Relaxed structures: NaLaZr2O6

In NaLaZr2O6, every La atom was replaced by Sc, Y or Bi. Each began in the structure of NaLaZr2O6, and the atoms and the lattice relaxed within its symmetry.

NaLaZr2O6 (Pmm2), unstable to distortion according to a learned potential, relaxed in PBEsol (VASP):
{"group": "Pmm2", "cell": {"a": 4.07, "b": 8.26, "c": 4.138}, "sites": [["La", "1d", 0.5, 0.5, 0.3666], ["Na", "1c", 0.5, 0, 0.3159], ["O", "1a", 0, 0, 0.9729], ["O", "1b", 0, 0.5, 0.9734], ["O", "2g", 0, 0.2833, 0.4394], ["O", "2h", 0.5, 0.2784, 0.9666], ["Zr", "2g", 0, 0.2462, 0.9196]]}

NaYZr2O6 (Pmm2), held on the lattice of NaLaZr2O6, relaxed in PBEsol (VASP):
{"group": "Pmm2", "cell": {"a": 4.07, "b": 8.26, "c": 4.138}, "sites": [["Na", "1c", 0.5, 0, 0.3211], ["O", "1a", 0, 0, 0.9706], ["O", "1b", 0, 0.5, 0.9993], ["O", "2g", 0, 0.2833, 0.4447], ["O", "2h", 0.5, 0.2823, 0.9807], ["Y", "1d", 0.5, 0.5, 0.3016], ["Zr", "2g", 0, 0.2473, 0.9183]]}
